Relaxed structures: HfC

The amount of F in HfC was varied, by putting it in place of one C atom in cells of 54, 32 and 16 atoms. In each cell the atoms and the lattice relaxed.

HfC (Fm-3m), relaxed in GAM (VASP):
{"group": "Fm-3m", "cell": {"a": 4.622}, "sites": [["C", "4b", 0, 0, 0.5], ["Hf", "4a", 0, 0, 0]]}

HfC (Fm-3m), relaxed in LDA (ABINIT):
{"group": "Fm-3m", "cell": {"a": 4.562}, "sites": [["C", "4b", 0, 0, 0.5], ["Hf", "4a", 0, 0, 0]]}

HfC (Fm-3m), relaxed in r2SCAN+rVV10 (VASP):
{"group": "Fm-3m", "cell": {"a": 4.628}, "sites": [["C", "4b", 0, 0, 0.5], ["Hf", "4a", 0, 0, 0]]}

HfC (Fm-3m), relaxed in HSE06 (our DFT code):
{"group": "Fm-3m", "cell": {"a": 4.641}, "sites": [["C", "4b", 0, 0, 0.5], ["Hf", "4a", 0, 0, 0]]}

HfC (Fm-3m), relaxed in HSE12s (our DFT code):
{"group": "Fm-3m", "cell": {"a": 4.642}, "sites": [["C", "4b", 0, 0, 0.5], ["Hf", "4a", 0, 0, 0]]}

F substituting for C in HfC (Fm-3m), 3.7% F, relaxed in r2SCAN (our DFT code):
{"group": "Fm-3m", "cell": {"a": 13.941}, "sites": [["C", "24e", 0, 0, 0.1673], ["C", "32f", 0.1665, 0.1665, 0.1665], ["C", "48i", 0, 0.1655, 0.3345], ["F", "4b", 0, 0, 0.5], ["Hf", "4a", 0, 0, 0], ["Hf", "24e", 0, 0, 0.3237], ["Hf", "32f", 0.1665, 0.1665, 0.3335], ["Hf", "48h", 0, 0.1667, 0.1667]]}

F substituting for C in HfC (Fm-3m), 3.7% F, relaxed in PBEsol (our DFT code):
{"group": "Fm-3m", "cell": {"a": 13.843}, "sites": [["C", "24e", 0, 0, 0.1671], ["C", "32f", 0.1666, 0.1666, 0.1666], ["C", "48i", 0, 0.1656, 0.3344], ["F", "4b", 0, 0, 0.5], ["Hf", "4a", 0, 0, 0], ["Hf", "24e", 0, 0, 0.3242], ["Hf", "32f", 0.1665, 0.1665, 0.3335], ["Hf", "48h", 0, 0.1666, 0.1666]]}

F substituting for C in HfC (Fm-3m), 3.7% F, relaxed in GAM (VASP):
{"group": "Fm-3m", "cell": {"a": 13.89}, "sites": [["C", "24e", 0, 0, 0.167], ["C", "32f", 0.1666, 0.1666, 0.1666], ["C", "48i", 0, 0.1652, 0.3348], ["F", "4b", 0, 0, 0.5], ["Hf", "4a", 0, 0, 0], ["Hf", "24e", 0, 0, 0.323], ["Hf", "32f", 0.1666, 0.1666, 0.3334], ["Hf", "48h", 0, 0.1666, 0.1666]]}

F substituting for C in HfC (Fm-3m), 3.7% F, relaxed in HSE06 (our DFT code):
{"group": "Fm-3m", "cell": {"a": 13.943}, "sites": [["C", "24e", 0, 0, 0.1672], ["C", "32f", 0.1665, 0.1665, 0.1665], ["C", "48i", 0, 0.1655, 0.3345], ["F", "4b", 0, 0, 0.5], ["Hf", "4a", 0, 0, 0], ["Hf", "24e", 0, 0, 0.3237], ["Hf", "32f", 0.1666, 0.1666, 0.3334], ["Hf", "48h", 0, 0.1667, 0.1667]]}

F substituting for C in HfC (Fm-3m), 3.7% F, relaxed in HSE12s (our DFT code):
{"group": "Fm-3m", "cell": {"a": 13.941}, "sites": [["C", "24e", 0, 0, 0.1673], ["C", "32f", 0.1665, 0.1665, 0.1665], ["C", "48i", 0, 0.1654, 0.3346], ["F", "4b", 0, 0, 0.5], ["Hf", "4a", 0, 0, 0], ["Hf", "24e", 0, 0, 0.3237], ["Hf", "32f", 0.1666, 0.1666, 0.3334], ["Hf", "48h", 0, 0.1667, 0.1667]]}

F substituting for C in HfC (Fm-3m), 6.25% F, relaxed in r2SCAN (our DFT code):
{"group": "Im-3m", "cell": {"a": 9.298}, "sites": [["C", "6b", 0, 0, 0.5], ["C", "24h", 0, 0.2483, 0.2483], ["F", "2a", 0, 0, 0], ["Hf", "8c", 0.25, 0.25, 0.25], ["Hf", "12d", 0, 0.25, 0.5], ["Hf", "12e", 0, 0, 0.2639]]}

F substituting for C in HfC (Fm-3m), 6.25% F, relaxed in PBEsol (our DFT code):
{"group": "Im-3m", "cell": {"a": 9.234}, "sites": [["C", "6b", 0, 0, 0.5], ["C", "24h", 0, 0.2485, 0.2485], ["F", "2a", 0, 0, 0], ["Hf", "8c", 0.25, 0.25, 0.25], ["Hf", "12d", 0, 0.25, 0.5], ["Hf", "12e", 0, 0, 0.2631]]}

F substituting for C in HfC (Fm-3m), 6.25% F, relaxed in GAM (VASP):
{"group": "Im-3m", "cell": {"a": 9.267}, "sites": [["C", "6b", 0, 0, 0.5], ["C", "24h", 0, 0.2479, 0.2479], ["F", "2a", 0, 0, 0], ["Hf", "8c", 0.25, 0.25, 0.25], ["Hf", "12d", 0, 0.25, 0.5], ["Hf", "12e", 0, 0, 0.2647]]}

F substituting for C in HfC (Fm-3m), 6.25% F, relaxed in HSE06 (our DFT code):
{"group": "Im-3m", "cell": {"a": 9.299}, "sites": [["C", "6b", 0, 0, 0.5], ["C", "24h", 0, 0.2483, 0.2483], ["F", "2a", 0, 0, 0], ["Hf", "8c", 0.25, 0.25, 0.25], ["Hf", "12d", 0, 0.25, 0.5], ["Hf", "12e", 0, 0, 0.2638]]}

F substituting for C in HfC (Fm-3m), 6.25% F, relaxed in HSE12s (our DFT code):
{"group": "Im-3m", "cell": {"a": 9.297}, "sites": [["C", "6b", 0, 0, 0.5], ["C", "24h", 0, 0.2482, 0.2482], ["F", "2a", 0, 0, 0], ["Hf", "8c", 0.25, 0.25, 0.25], ["Hf", "12d", 0, 0.25, 0.5], ["Hf", "12e", 0, 0, 0.2638]]}

F substituting for C in HfC (Fm-3m), 12.5% F, relaxed in r2SCAN (our DFT code):
{"group": "Fm-3m", "cell": {"a": 9.302}, "sites": [["C", "4a", 0, 0, 0], ["C", "24d", 0, 0.25, 0.25], ["F", "4b", 0, 0, 0.5], ["Hf", "8c", 0.25, 0.25, 0.25], ["Hf", "24e", 0, 0, 0.2394]]}

F substituting for C in HfC (Fm-3m), 12.5% F, relaxed in PBEsol (our DFT code):
{"group": "Fm-3m", "cell": {"a": 9.239}, "sites": [["C", "4a", 0, 0, 0], ["C", "24d", 0, 0.25, 0.25], ["F", "4b", 0, 0, 0.5], ["Hf", "8c", 0.25, 0.25, 0.25], ["Hf", "24e", 0, 0, 0.2399]]}

F substituting for C in HfC (Fm-3m), 12.5% F, relaxed in GAM (VASP):
{"group": "Fm-3m", "cell": {"a": 9.275}, "sites": [["C", "4a", 0, 0, 0], ["C", "24d", 0, 0.25, 0.25], ["F", "4b", 0, 0, 0.5], ["Hf", "8c", 0.25, 0.25, 0.25], ["Hf", "24e", 0, 0, 0.2388]]}

F substituting for C in HfC (Fm-3m), 12.5% F, relaxed in LDA (ABINIT):
{"group": "Fm-3m", "cell": {"a": 9.137}, "sites": [["C", "4a", 0, 0, 0], ["C", "24d", 0, 0.25, 0.25], ["F", "4b", 0, 0, 0.5], ["Hf", "8c", 0.25, 0.25, 0.25], ["Hf", "24e", 0, 0, 0.2405]]}

F substituting for C in HfC (Fm-3m), 12.5% F, relaxed in r2SCAN+rVV10 (VASP):
{"group": "Fm-3m", "cell": {"a": 9.269}, "sites": [["C", "4a", 0, 0, 0], ["C", "24d", 0, 0.25, 0.25], ["F", "4b", 0, 0, 0.5], ["Hf", "8c", 0.25, 0.25, 0.25], ["Hf", "24e", 0, 0, 0.2397]]}

F substituting for C in HfC (Fm-3m), 12.5% F, relaxed in HSE06 (our DFT code):
{"group": "Fm-3m", "cell": {"a": 9.303}, "sites": [["C", "4a", 0, 0, 0], ["C", "24d", 0, 0.25, 0.25], ["F", "4b", 0, 0, 0.5], ["Hf", "8c", 0.25, 0.25, 0.25], ["Hf", "24e", 0, 0, 0.2394]]}

F substituting for C in HfC (Fm-3m), 12.5% F, relaxed in HSE12s (our DFT code):
{"group": "Fm-3m", "cell": {"a": 9.299}, "sites": [["C", "4a", 0, 0, 0], ["C", "24d", 0, 0.25, 0.25], ["F", "4b", 0, 0, 0.5], ["Hf", "8c", 0.25, 0.25, 0.25], ["Hf", "24e", 0, 0, 0.2395]]}
